Computed properties of BaSrLa2N2O2 (R3m)

BaSrLa2N2O2 was derived from BaLaNO (R3m) by making a 1 + 1 superlattice of Ba and Sr (0001) planes.

Structure relaxed by HSE06 in the program VASP. Relaxed separately: r2SCAN (VASP) and the machine-learned potential MACE-MPA-0+D3(BJ).

Computing times, on virtual CPUs of a shared AMD EPYC server
Method | k-points | One run
HSE06 (VASP) | 3×3×3 | 5.4 min on 8 CPUs
r2SCAN (VASP) | 8×8×8 | 3.3 min on 12 CPUs
LC-ωPBE (VASP) | 4×4×4 | 14 min on 16 CPUs
MACE-MPA-0+D3(BJ) | n/a | under 1 s on 1 CPU
One run is the wall time to compute the 8-atom cell from scratch, at fixed geometry with those k-points, plus any analysis of its bands, orbitals and charges, which differs between methods. Semilocal runs correct the energies, forces and stresses of HSE06 (VASP) and LC-ωPBE (VASP) for a coarse k-mesh, and a single run's time leaves them out.

The HSE06 k-mesh is coarse, which can put its gap about 0.1 eV off. A review of the runs doubts the band gap from LC-ωPBE (VASP), as the k-mesh, or the interpolation on it, may be too coarse.

The crystal is trigonal (R3m). Its primitive cell in extended XYZ format, in Å:
8
Lattice="3.7493 0 0 -1.8746 3.247 0 -1.8746 1.0823 12.3972" pbc="T T T"
N 0 2.165 1.947
N 1.875 1.082 7.956
O -1.875 3.247 4.735
O 0 2.165 10.745
Sr 0 2.165 6.218
Ba -1.875 3.247 0.011
La 1.875 1.082 3.155
La -1.875 3.247 9.162

Band gap (eV): HSE06 gives 2.15, r2SCAN gives 1.43
Formation energy (eV/atom): HSE06 gives −2.034, r2SCAN gives −2.218, MACE-MPA-0+D3(BJ) gives −2.147
Volume per atom (Å³): HSE06 gives 18.86, r2SCAN gives 19.01, MACE-MPA-0+D3(BJ) gives 18.66
Bulk modulus (GPa): MACE-MPA-0+D3(BJ) gives 96
Harmonic-mean electron mass (m_e): r2SCAN gives 0.645
Harmonic-mean hole mass (m_e): r2SCAN gives 1.63

In HSE06 the gap is direct in this ordered cell. LC-ωPBE typically makes a semiconductor's gap 4.5 eV too wide. The hybrid LC-ωPBE in the program VASP disagrees on the band gap, giving 7.92 eV.

At 0 K, MACE-MPA-0+D3(BJ) finds no imaginary vibration in a supercell of 32 atoms.